Relaxed structures: Ga2In3AlN6

In Ga2In3AlN6, every Al atom was replaced by B or Y. Each began in the structure of Ga2In3AlN6, and the atoms and the lattice relaxed within its symmetry.

Ga2In3AlN6 (Amm2), unstable to distortion according to a learned potential, relaxed in PBEsol (VASP):
{"group": "Amm2", "cell": {"a": 4.457, "b": 4.468, "c": 13.193}, "sites": [["Al", "2a", 0, 0, 0.3315], ["Ga", "2a", 0, 0, 0.9991], ["Ga", "2b", 0.5, 0, 0.1678], ["In", "2a", 0, 0, 0.6651], ["In", "2b", 0.5, 0, 0.4979], ["In", "2b", 0.5, 0, 0.8344], ["N", "2a", 0, 0, 0.1734], ["N", "2a", 0, 0, 0.4852], ["N", "2a", 0, 0, 0.844], ["N", "2b", 0.5, 0, 0.0125], ["N", "2b", 0.5, 0, 0.3231], ["N", "2b", 0.5, 0, 0.6661]]}
